BiSbSe3 (R3m)

BiSbSe3 was modelled from BiSbTe3 (R3m; itself made from Bi2Te3 by substitution) by replacing Te by Se.

Method
The geometry is from PBE+D3(BJ) (our DFT code, 420 eV cutoff) under symmetry constraints. Single-point runs followed with r2SCAN+rVV10 (VASP). Values from the machine-learned potential PET-OMat-S+D3(BJ) and LDA (GPAW) follow a separate relaxation.

Computing times, on virtual CPUs of a shared Intel Xeon (Granite Rapids) server
Method | k-points | One run
PBE+D3(BJ) (our DFT code) | 6×6×6 | 34 s on 1 CPU
LDA (GPAW) | 6×6×6 | not given
r2SCAN+rVV10 (VASP) | 6×6×6 | not given
PBE0+D3(BJ)-ATM (our DFT code) | 4×4×4 | 3.2 min on 1 CPU
PET-OMat-S+D3(BJ) | n/a | under 1 s on 1 CPU
One run is the wall time to compute the 5-atom cell from scratch, at fixed geometry with those k-points, plus any analysis of its bands, orbitals and charges, which differs between methods.

Spin-orbit coupling is left out of the properties listed below, though the crystal holds Bi.

Structure
The crystal is trigonal (R3m). Its primitive cell in fractional coordinates:
a, b, c = 9.702, 9.702, 9.702 Å; α, β, γ = 24.3°, 24.3°, 24.3°
Sb 0.4006 0.4006 0.4006
Se 0.2095 0.2095 0.2095
Se 0.0021 0.0021 0.0021
Se 0.788 0.788 0.788
Bi 0.5999 0.5999 0.5999

Bi has 6 Se at 2.86 to 3.06 Å; Sb has 6 Se at 2.81 to 2.99 Å.

Properties
Property | PBE+D3(BJ) | PET-OMat-S+D3(BJ) | r2SCAN+rVV10 | LDA
Band gap (eV) | 0.00 | n/a | 0.13 | 0.00
Formation energy (eV/atom) | −0.333 | −0.336 | n/a | −0.306
Volume per atom (Å³) | 27.19 | 27.38 | n/a | 26.12
Bulk modulus (GPa) | 40 | 39 | n/a | n/a
Shear modulus (GPa) | 25 | 19 | n/a | n/a

It has no band gap in PBE+D3(BJ).

Stability
At 0 K, PBE+D3(BJ) finds no imaginary vibration at the zone centre.